Relaxed structures: FePS

In FePS, one Fe atom in 12 was replaced by Mn, Ru or Os. All runs used one cell of 36 atoms, in which the atoms and the lattice relaxed.

FePS (P21/c), relaxed in SG4 (VASP):
{"group": "P2_1/c", "cell": {"a": 5.439, "b": 5.428, "c": 5.491, "beta": 111.6}, "sites": [["Fe", "4e", 0.2228, 0.501, 0.7054], ["P", "4e", 0.3532, 0.1293, 0.6245], ["S", "4e", 0.1598, 0.6278, 0.3143]]}

Mn substituting for Fe in FePS (P21/c), 1 in 12, spin-polarized, relaxed in r2SCAN (our DFT code):
36
Lattice="5.516 5.5092 -0.0066 1.9939 -5.5014 -5.1825 -3.51 5.5047 -5.1829" pbc="T T T"
P 0.175 2.067 -9.716
Fe -0.698 0.001 -9.283
Fe 2.18 2.753 -8.853
S 4.246 3.447 -8.726
P 1.307 4.815 -8.432
P -0.799 0.665 -7.106
P 4.686 0.702 -7.121
S 1.755 2.073 -6.821
S 1.713 7.575 -6.833
Mn -1.716 2.745 -6.728
Fe 3.816 2.763 -6.703
Fe 1.189 0.006 -6.261
Fe 1.186 5.511 -6.26
S 3.251 -0.685 -6.137
S -2.243 4.846 -6.117
S 3.252 4.812 -6.133
P 0.315 -2.059 -5.842
P 0.344 3.466 -5.837
P 3.681 2.061 -4.531
P 3.676 7.561 -4.521
S 0.752 0.693 -4.231
S 6.26 0.694 -4.232
S 0.755 6.196 -4.232
Fe 2.816 0.007 -4.115
Fe 2.818 5.502 -4.106
Fe 0.183 2.749 -3.669
Fe 5.685 2.756 -3.691
S 2.251 -2.055 -3.565
S 2.248 3.445 -3.546
P 4.824 4.815 -3.257
P -0.683 4.808 -3.249
P 2.692 0.706 -1.941
S -0.245 2.06 -1.645
Fe 1.816 2.761 -1.52
Fe 4.7 5.51 -1.082
P 3.812 3.454 -0.655

Ru substituting for Fe in FePS (P21/c), 1 in 12, relaxed in r2SCAN (our DFT code):
36
Lattice="5.5211 5.5155 -0.003 2.0014 -5.5168 -5.197 -3.522 5.5165 -5.1933" pbc="T T T"
P 0.175 2.067 -9.749
Fe -0.704 -0.001 -9.31
Fe 2.181 2.753 -8.875
S 4.25 3.449 -8.742
P 1.304 4.82 -8.454
P -0.809 0.633 -7.141
P 4.688 0.692 -7.137
S 1.675 7.568 -6.859
S 1.763 2.06 -6.835
Ru -1.686 2.745 -6.712
Fe 3.818 2.755 -6.715
Fe 1.186 -0.005 -6.278
Fe 1.173 5.515 -6.275
S 3.252 -0.688 -6.16
S 3.242 4.81 -6.146
S -2.29 4.889 -6.142
P 0.309 -2.064 -5.858
P 0.372 3.458 -5.827
P 3.691 2.064 -4.541
P 3.692 7.566 -4.472
S 0.754 0.691 -4.245
S 6.267 0.691 -4.238
S 0.751 6.203 -4.239
Fe 2.824 0.004 -4.134
Fe 2.82 5.509 -4.107
Fe 0.197 2.751 -3.657
Fe 5.694 2.757 -3.69
S 2.257 -2.049 -3.636
S 2.259 3.451 -3.547
P -0.687 4.817 -3.257
P 4.831 4.827 -3.255
P 2.682 0.7 -1.95
S -0.249 2.075 -1.635
Fe 1.819 2.766 -1.525
Fe 4.691 5.534 -1.076
P 3.816 3.46 -0.66

Os substituting for Fe in FePS (P21/c), 1 in 12, relaxed in r2SCAN (our DFT code):
36
Lattice="5.5265 5.5216 -0.0049 1.9999 -5.5176 -5.2018 -3.5185 5.5174 -5.1977" pbc="T T T"
P 0.182 2.062 -9.762
Fe -0.704 -0.005 -9.317
Fe 2.185 2.758 -8.885
S 4.254 3.453 -8.744
P 1.312 4.829 -8.461
P -0.812 0.634 -7.152
P 4.689 0.698 -7.143
S 1.677 7.571 -6.867
S 1.771 2.057 -6.846
Os -1.685 2.747 -6.716
Fe 3.821 2.761 -6.717
Fe 1.187 -0.005 -6.287
Fe 1.177 5.519 -6.279
S 3.253 -0.682 -6.163
S 3.246 4.816 -6.15
S -2.291 4.895 -6.15
P 0.31 -2.066 -5.861
P 0.384 3.46 -5.834
P 3.697 2.066 -4.542
P 3.7 7.574 -4.472
S 0.754 0.692 -4.254
S 6.269 0.693 -4.252
S 0.756 6.207 -4.242
Fe 2.825 0.009 -4.137
Fe 2.826 5.513 -4.108
Fe 0.203 2.752 -3.662
Fe 5.702 2.76 -3.696
S 2.264 -2.048 -3.64
S 2.265 3.454 -3.549
P -0.681 4.818 -3.263
P 4.839 4.833 -3.263
P 2.685 0.705 -1.954
S -0.249 2.076 -1.642
Fe 1.82 2.77 -1.526
Fe 4.693 5.541 -1.083
P 3.815 3.467 -0.661
